Relaxed structures: Sr2Rh3Zn

One point defect at a time was put into Sr2Rh3Zn: Zn vacancy; Rh-on-Zn antisite; Rh vacancy. The perfect cell has 24 atoms. Its lattice was held, and the atoms relaxed.

Sr2Rh3Zn (R-3m), relaxed in PBEsol (Quantum ESPRESSO):
{"group": "R-3m", "cell": {"a": 5.512, "c": 12.695}, "sites": [["Rh", "9d", 0, 0.5, 0.5], ["Sr", "6c", 0, 0, 0.3756], ["Zn", "3a", 0, 0, 0]]}

A neutral Zn vacancy in Sr2Rh3Zn (R-3m), 24-atom cell, relaxed in r2SCAN (VASP):
{"group": "R-3m", "cell": {"a": 11.171, "c": 12.763}, "sites": [["Rh", "18g", 0, 0.2524, 0.5], ["Rh", "18h", 0.0817, 0.1634, 0.1763], ["Sr", "6c", 0, 0, 0.3785], ["Sr", "18h", 0.0077, 0.5039, 0.6262], ["Zn", "9e", 0, 0.5, 0]]}

A neutral Zn vacancy in Sr2Rh3Zn (R-3m), 24-atom cell, relaxed in PBEsol (Quantum ESPRESSO):
{"group": "R-3m", "cell": {"a": 11.024, "c": 12.695}, "sites": [["Rh", "18g", 0, 0.2523, 0.5], ["Rh", "18h", 0.0818, 0.1635, 0.1759], ["Sr", "6c", 0, 0, 0.3788], ["Sr", "18h", 0.0079, 0.504, 0.6255], ["Zn", "9e", 0, 0.5, 0]]}

A neutral Rh-on-Zn antisite in Sr2Rh3Zn (R-3m), 24-atom cell, relaxed in r2SCAN (VASP):
{"group": "R-3m", "cell": {"a": 11.171, "c": 12.763}, "sites": [["Rh", "3a", 0, 0, 0], ["Rh", "18g", 0, 0.2531, 0.5], ["Rh", "18h", 0.085, 0.17, 0.1651], ["Sr", "6c", 0, 0, 0.3748], ["Sr", "18h", 0.0019, 0.5009, 0.625], ["Zn", "9e", 0, 0.5, 0]]}

A neutral Rh-on-Zn antisite in Sr2Rh3Zn (R-3m), 24-atom cell, relaxed in PBEsol (Quantum ESPRESSO):
{"group": "R-3m", "cell": {"a": 11.024, "c": 12.695}, "sites": [["Rh", "3a", 0, 0, 0], ["Rh", "18g", 0, 0.2528, 0.5], ["Rh", "18h", 0.0849, 0.1699, 0.165], ["Sr", "6c", 0, 0, 0.3752], ["Sr", "18h", 0.0018, 0.5009, 0.6245], ["Zn", "9e", 0, 0.5, 0]]}

A neutral Rh vacancy in Sr2Rh3Zn (R-3m), 24-atom cell, relaxed in r2SCAN (VASP):
{"group": "C2/m", "cell": {"a": 10.677, "b": 11.171, "c": 7.726, "beta": 93.75}, "sites": [["Rh", "2a", 0, 0, 0], ["Rh", "4f", 0.25, 0.25, 0.5], ["Rh", "8j", 0.1277, 0.1238, 0.7527], ["Rh", "8j", 0.1341, 0.377, 0.7406], ["Sr", "4i", 0.1205, 0.5, 0.3666], ["Sr", "4i", 0.1225, 0, 0.3797], ["Sr", "8j", 0.124, 0.2514, 0.1228], ["Zn", "4h", 0, 0.25, 0.5], ["Zn", "4i", 0.2437, 0, 0.0098]]}

A neutral Rh vacancy in Sr2Rh3Zn (R-3m), 24-atom cell, relaxed in PBEsol (Quantum ESPRESSO):
{"group": "C2/m", "cell": {"a": 10.59, "b": 11.024, "c": 7.643, "beta": 93.33}, "sites": [["Rh", "2a", 0, 0, 0], ["Rh", "4f", 0.25, 0.25, 0.5], ["Rh", "8j", 0.1277, 0.124, 0.7528], ["Rh", "8j", 0.1335, 0.3768, 0.7414], ["Sr", "4i", 0.1213, 0.5, 0.3682], ["Sr", "4i", 0.1229, 0, 0.3796], ["Sr", "8j", 0.1234, 0.2516, 0.1224], ["Zn", "4h", 0, 0.2499, 0.5], ["Zn", "4i", 0.245, 0, 0.0097]]}
